Relaxed structures: CoTe2

In CoTe2, every Te atom was replaced by S or Se. Each began in the structure of CoTe2, and the atoms and the lattice relaxed within its symmetry.

CoTe2 (Pnnm), relaxed in PBEsol (VASP):
{"group": "Pnnm", "cell": {"a": 5.259, "b": 6.192, "c": 3.86}, "sites": [["Co", "2a", 0, 0, 0], ["Te", "4g", 0.2294, 0.3604, 0]]}

CoTe2 (Pnnm), relaxed in LDA (Quantum ESPRESSO):
{"group": "Pnnm", "cell": {"a": 5.239, "b": 6.175, "c": 3.848}, "sites": [["Co", "2a", 0, 0, 0], ["Te", "4g", 0.2293, 0.3598, 0]]}

CoS2 (Pnnm), spin-polarized, relaxed in PBEsol (VASP):
{"group": "Pnnm", "cell": {"a": 4.44, "b": 5.399, "c": 3.409}, "sites": [["Co", "2a", 0, 0, 0], ["S", "4g", 0.1973, 0.3805, 0]]}

CoS2 (Pnnm), spin-polarized, relaxed in LDA (Quantum ESPRESSO) (doubtful):
{"group": "Pnnm", "cell": {"a": 4.417, "b": 5.327, "c": 3.377}, "sites": [["Co", "2a", 0, 0, 0], ["S", "4g", 0.2054, 0.3763, 0]]}

CoSe2 (Pnnm), relaxed in PBEsol (VASP):
{"group": "Pnnm", "cell": {"a": 4.808, "b": 5.724, "c": 3.586}, "sites": [["Co", "2a", 0, 0, 0], ["Se", "4g", 0.2194, 0.3677, 0]]}

CoSe2 (Pnnm), relaxed in LDA (Quantum ESPRESSO):
{"group": "Pnnm", "cell": {"a": 4.769, "b": 5.669, "c": 3.554}, "sites": [["Co", "2a", 0, 0, 0], ["Se", "4g", 0.2204, 0.3669, 0]]}

CoSe2 (Pnnm), held on the lattice of CoTe2, spin-polarized, relaxed in PBEsol (VASP):
{"group": "Pnnm", "cell": {"a": 5.259, "b": 6.192, "c": 3.86}, "sites": [["Co", "2a", 0, 0, 0], ["Se", "4g", 0.223, 0.3756, 0]]}

CoSe2 (Pnnm), held on the lattice of CoTe2, spin-polarized, relaxed in LDA (Quantum ESPRESSO) (doubtful):
{"group": "Pnnm", "cell": {"a": 5.239, "b": 6.176, "c": 3.848}, "sites": [["Co", "2a", 0, 0, 0], ["Se", "4g", 0.2353, 0.373, 0]]}
